Relaxed structures: CdS

A uniaxial stress strained CdS along [11-20]. Positive strain is tensile. The atoms and the rest of the lattice relaxed, so that the only stress is the imposed one.

CdS (P63mc), +1% uniaxial strain along [11-20], relaxed in PBEsol (GPAW):
{"group": "Cmc2_1", "cell": {"a": 4.159, "b": 7.098, "c": 6.686}, "sites": [["Cd", "4a", 0, 0.3334, 0.0003], ["S", "4a", 0, 0.331, 0.6227]]}

CdS (P63mc), +2% uniaxial strain along [11-20], relaxed in PBEsol (GPAW):
{"group": "Cmc2_1", "cell": {"a": 4.201, "b": 7.063, "c": 6.669}, "sites": [["Cd", "4a", 0, 0.3336, 0.0009], ["S", "4a", 0, 0.3285, 0.6221]]}

CdS (P63mc), +3% uniaxial strain along [11-20], relaxed in PBEsol (GPAW):
{"group": "Cmc2_1", "cell": {"a": 4.242, "b": 7.027, "c": 6.651}, "sites": [["Cd", "4a", 0, 0.3339, 0.0015], ["S", "4a", 0, 0.3258, 0.6215]]}

CdS (P63mc), +3% uniaxial strain along [11-20], other dimensions held, relaxed in PBEsol (GPAW):
{"group": "Cmc2_1", "cell": {"a": 4.242, "b": 7.133, "c": 6.703}, "sites": [["Cd", "4a", 0, 0.3334, 0.0014], ["S", "4a", 0, 0.3289, 0.6216]]}
